Cubic Eu3Ag3Sb4 from first principles

The starting structure is that of Ho3Cu3Sb4 (I-43d), with Ho replaced by Eu, and Cu replaced by Ag.

VASP relaxed the atoms and the lattice in PBE+U, with PBE PAW potentials (Ag, Sb, Eu), a 520 eV cutoff, Gaussian smearing of 0.1 eV, U = 6 eV on Eu f and 4×4×4 k-points along the computed cell's own vectors. The spins are collinear and spin–orbit coupling is left out, so no moment has an orbital part. An atom's moment is the part within a sphere round it, so the atoms' moments needn't add up to the cell's. In a test, a search of spin orders like the one below ended with antiparallel spins for three in four known antiferromagnets, and with parallel ones for seven in eight ferromagnets.

Computing times, on virtual CPUs of a shared Intel Xeon server
Method | k-points | Work | Runs | Total CPU time
PBE+U (VASP) | 4×4×4 | 1 cell of 20 atoms, relaxed | 8 | 69 h
A total includes any relaxation, mostly from another method's geometry, and further runs for band edges, spin states, other properties or references, whose cells and meshes can differ.

The PBE+U formation energy is against the pure elements, each relaxed by the same method, and has no fitted corrections. In a test on known compounds, such values lay typically 0.05 eV per atom from measured enthalpies, and over 0.18 in one case of ten. It doesn't show whether the crystal is stable against other compounds.

Net spin moment of the 20-atom cell: PBE+U gives 0.00 μB
Formation energy: PBE+U gives −0.542 eV/atom
Volume: PBE+U gives 27.95 Å³ per atom

In PBE+U the state given has antiparallel spins that cancel, and no gap or one of under 0.1 eV. Its spins started with sizes of 7 μB on Eu. The crystal was first relaxed from a start with parallel spins, and two other patterns of signs were then tried at that geometry. The lower lay 6 meV per atom of Eu below the first state, so it was relaxed in its turn and is the one given. The first had parallel spins, with a net moment of 42.02 μB for this cell. So small a difference leaves the true order open. The relaxation kept the symmetry of the atoms and their starting spins. Any distortions of under 0.02 Å were then averaged out.

The crystal is cubic (I-43d). Its 20-atom cell in POSCAR format:
Eu3Ag3Sb4
1.0
-5.1895 5.1895 5.1895
5.1895 -5.1895 5.1895
5.1895 5.1895 -5.1895
Ag Sb Eu
6 8 6
Direct
0.375 0.25 0.625
0.125 0.75 0.875
0.25 0.625 0.375
0.75 0.875 0.125
0.625 0.375 0.25
0.875 0.125 0.75
0.6507 0.5 0
0.5 0 0.6507
0 0.6507 0.5
0.8493 0.8493 0.8493
0.5 0 0.1507
0.1507 0.5 0
0 0.1507 0.5
0.3493 0.3493 0.3493
0.875 0.25 0.125
0.625 0.75 0.375
0.25 0.125 0.875
0.75 0.375 0.625
0.125 0.875 0.25
0.375 0.625 0.75

Spin moments in μB, in the same order of atoms:
PBE+U: 0.00 0.00 0.00 0.00 0.00 0.00 0.00 0.00 0.00 0.00 0.00 0.00 0.00 0.00 6.73 6.73 6.72 −6.72 −6.73 −6.73